Monoclinic Sr3CdGe4Si from first principles

The starting structure is that of Sr3Al2Ge4 (C2/m), with Al replaced by equal parts of Cd and Si in one ordered arrangement.

Method
PBEsol: plane-wave DFT (VASP), gave the structure
PET-MAD-S 1.6: machine-learned potential, relaxed for itself
r2SCAN: meta-GGA DFT (GPAW), at the PBEsol geometry

Computing times, on virtual CPUs of a shared server
Method | k-points | One run
PBEsol (VASP) | 8×8×4 | not given
r2SCAN (GPAW) | 8×8×4 | 8.2 min on 8 CPUs
PET-MAD-S 1.6 | n/a | under 1 s on 1 CPU
One run is the wall time to compute the 9-atom cell from scratch, at fixed geometry with those k-points, plus any analysis of its bands, orbitals and charges, which differs between methods.

The density of states is a broadened average over interpolated bands, and can be 20% or more from the value at the Fermi level itself.

Structure
The crystal is monoclinic (Cm). Its primitive cell in POSCAR format:
Sr3CdGe4Si
1.0
6.0787 -2.1391 0.0357
6.0787 2.1391 0.0357
-2.9082 0 8.4033
Si Ge Sr Cd
1 4 3 1
Direct
0.715 0.715 0.3598
0.6952 0.6952 0.0657
0.2703 0.2703 0.9558
0.9055 0.9055 0.5882
0.1098 0.1098 0.379
0.613 0.613 0.6865
0.9824 0.9824 0.9831
0.3965 0.3965 0.3109
0.3123 0.3123 0.671

Stability
At 0 K, PET-MAD-S 1.6 finds no imaginary vibration in a supercell of 36 atoms.

Properties
Property | PBEsol | PET-MAD-S 1.6 | r2SCAN
Formation energy (eV/atom) | −0.448 | −0.478 | n/a
Volume per atom (Å³) | 24.33 | 25.00 | n/a
Bulk modulus (GPa) | n/a | 47 | n/a
Density of states within 0.4 eV of E_F (states/eV per atom) | 0.26 | n/a | 0.19

It has no band gap in PBEsol.